Relaxed structures: CsVI3

In CsVI3, every Cs atom was replaced by Li, Na, K or Rb. Each began in the structure of CsVI3, and the atoms and the lattice relaxed within its symmetry.

CsVI3 (P63/mmc), spin-polarized, not the ground state, relaxed in LDA+U (VASP):
{"group": "P6_3/mmc", "cell": {"a": 7.885, "c": 6.716}, "sites": [["Cs", "2c", "1/3", "2/3", 0.25], ["I", "6h", 0.1658, 0.3317, 0.75], ["V", "2a", 0, 0, 0]]}

CsVI3 (P63/mmc), spin-polarized, not the ground state, relaxed in SCAN+rVV10 (VASP):
{"group": "P6_3/mmc", "cell": {"a": 8.121, "c": 6.848}, "sites": [["Cs", "2c", "1/3", "2/3", 0.25], ["I", "6h", 0.1628, 0.3256, 0.75], ["V", "2a", 0, 0, 0]]}

CsVI3 (P63/mmc), spin-polarized, not the ground state, relaxed in B3LYP (our DFT code):
{"group": "P6_3/mmc", "cell": {"a": 8.516, "c": 7.201}, "sites": [["Cs", "2c", "1/3", "2/3", 0.25], ["I", "6h", 0.1561, 0.3122, 0.75], ["V", "2a", 0, 0, 0]]}

LiVI3 (P63/mmc), spin-polarized, not the ground state, unstable to distortion according to a learned potential, relaxed in PBEsol (our DFT code):
{"group": "P6_3/mmc", "cell": {"a": 7.687, "c": 6.626}, "sites": [["I", "6h", 0.1671, 0.3341, 0.75], ["Li", "2c", "1/3", "2/3", 0.25], ["V", "2a", 0, 0, 0]]}

LiVI3 (P63/mmc), spin-polarized, not the ground state, unstable to distortion according to a learned potential, relaxed in r2SCAN (our DFT code):
{"group": "P6_3/mmc", "cell": {"a": 7.903, "c": 6.888}, "sites": [["I", "6h", 0.1654, 0.3308, 0.75], ["Li", "2c", "1/3", "2/3", 0.25], ["V", "2a", 0, 0, 0]]}

LiVI3 (P63/mmc), spin-polarized, not the ground state, unstable to distortion according to a learned potential, relaxed in B3LYP (our DFT code):
{"group": "P6_3/mmc", "cell": {"a": 8.049, "c": 7.153}, "sites": [["I", "6h", 0.1635, 0.3269, 0.75], ["Li", "2c", "1/3", "2/3", 0.25], ["V", "2a", 0, 0, 0]]}

NaVI3 (P63/mmc), spin-polarized, not the ground state, unstable to distortion according to a learned potential, relaxed in PBEsol (our DFT code):
{"group": "P6_3/mmc", "cell": {"a": 7.742, "c": 6.694}, "sites": [["I", "6h", 0.1657, 0.3314, 0.75], ["Na", "2c", "1/3", "2/3", 0.25], ["V", "2a", 0, 0, 0]]}

NaVI3 (P63/mmc), spin-polarized, not the ground state, unstable to distortion according to a learned potential, relaxed in r2SCAN (our DFT code):
{"group": "P6_3/mmc", "cell": {"a": 7.941, "c": 6.892}, "sites": [["I", "6h", 0.1649, 0.3298, 0.75], ["Na", "2c", "1/3", "2/3", 0.25], ["V", "2a", 0, 0, 0]]}

NaVI3 (P63/mmc), spin-polarized, not the ground state, unstable to distortion according to a learned potential, relaxed in B3LYP (our DFT code):
{"group": "P6_3/mmc", "cell": {"a": 8.112, "c": 7.152}, "sites": [["I", "6h", 0.1626, 0.3253, 0.75], ["Na", "2c", "1/3", "2/3", 0.25], ["V", "2a", 0, 0, 0]]}

KVI3 (P63/mmc), spin-polarized, not the ground state, unstable to distortion according to a learned potential, relaxed in PBEsol (our DFT code):
{"group": "P6_3/mmc", "cell": {"a": 7.835, "c": 6.748}, "sites": [["I", "6h", 0.1639, 0.3278, 0.75], ["K", "2c", "1/3", "2/3", 0.25], ["V", "2a", 0, 0, 0]]}

KVI3 (P63/mmc), spin-polarized, not the ground state, unstable to distortion according to a learned potential, relaxed in r2SCAN (our DFT code):
{"group": "P6_3/mmc", "cell": {"a": 8.032, "c": 6.903}, "sites": [["I", "6h", 0.1636, 0.3272, 0.75], ["K", "2c", "1/3", "2/3", 0.25], ["V", "2a", 0, 0, 0]]}

KVI3 (P63/mmc), spin-polarized, not the ground state, unstable to distortion according to a learned potential, relaxed in B3LYP (our DFT code):
{"group": "P6_3/mmc", "cell": {"a": 8.253, "c": 7.162}, "sites": [["I", "6h", 0.1606, 0.3211, 0.75], ["K", "2c", "1/3", "2/3", 0.25], ["V", "2a", 0, 0, 0]]}

RbVI3 (P63/mmc), spin-polarized, not the ground state, relaxed in PBEsol (our DFT code):
{"group": "P6_3/mmc", "cell": {"a": 7.894, "c": 6.764}, "sites": [["I", "6h", 0.1628, 0.3256, 0.75], ["Rb", "2c", "1/3", "2/3", 0.25], ["V", "2a", 0, 0, 0]]}

RbVI3 (P63/mmc), spin-polarized, not the ground state, relaxed in r2SCAN (our DFT code):
{"group": "P6_3/mmc", "cell": {"a": 8.097, "c": 6.916}, "sites": [["I", "6h", 0.1625, 0.325, 0.75], ["Rb", "2c", "1/3", "2/3", 0.25], ["V", "2a", 0, 0, 0]]}

RbVI3 (P63/mmc), spin-polarized, not the ground state, relaxed in LDA+U (VASP):
{"group": "P6_3/mmc", "cell": {"a": 7.803, "c": 6.697}, "sites": [["I", "6h", 0.1673, 0.3345, 0.75], ["Rb", "2c", "1/3", "2/3", 0.25], ["V", "2a", 0, 0, 0]]}

RbVI3 (P63/mmc), spin-polarized, not the ground state, relaxed in SCAN+rVV10 (VASP):
{"group": "P6_3/mmc", "cell": {"a": 8.009, "c": 6.823}, "sites": [["I", "6h", 0.1648, 0.3296, 0.75], ["Rb", "2c", "1/3", "2/3", 0.25], ["V", "2a", 0, 0, 0]]}

RbVI3 (P63/mmc), spin-polarized, not the ground state, relaxed in B3LYP (our DFT code):
{"group": "P6_3/mmc", "cell": {"a": 8.35, "c": 7.176}, "sites": [["I", "6h", 0.159, 0.3179, 0.75], ["Rb", "2c", "1/3", "2/3", 0.25], ["V", "2a", 0, 0, 0]]}

RbVI3 (P63/mmc), held on the lattice of CsVI3, spin-polarized, relaxed in HSE06 (our DFT code):
{"group": "P6_3/mmc", "cell": {"a": 8.277, "c": 7.006}, "sites": [["I", "6h", 0.1587, 0.3174, 0.75], ["Rb", "2c", "1/3", "2/3", 0.25], ["V", "2a", 0, 0, 0]]}

RbVI3 (P63/mmc), held on the lattice of CsVI3, spin-polarized, relaxed in PBEsol (our DFT code):
{"group": "P6_3/mmc", "cell": {"a": 7.986, "c": 6.78}, "sites": [["I", "6h", 0.1613, 0.3225, 0.75], ["Rb", "2c", "1/3", "2/3", 0.25], ["V", "2a", 0, 0, 0]]}

RbVI3 (P63/mmc), held on the lattice of CsVI3, spin-polarized, relaxed in r2SCAN (our DFT code):
{"group": "P6_3/mmc", "cell": {"a": 8.216, "c": 6.943}, "sites": [["I", "6h", 0.1606, 0.3213, 0.75], ["Rb", "2c", "1/3", "2/3", 0.25], ["V", "2a", 0, 0, 0]]}

RbVI3 (P63/mmc), held on the lattice of CsVI3, spin-polarized, relaxed in B3LYP (our DFT code):
{"group": "P6_3/mmc", "cell": {"a": 8.519, "c": 7.2}, "sites": [["I", "6h", 0.1563, 0.3126, 0.75], ["Rb", "2c", "1/3", "2/3", 0.25], ["V", "2a", 0, 0, 0]]}
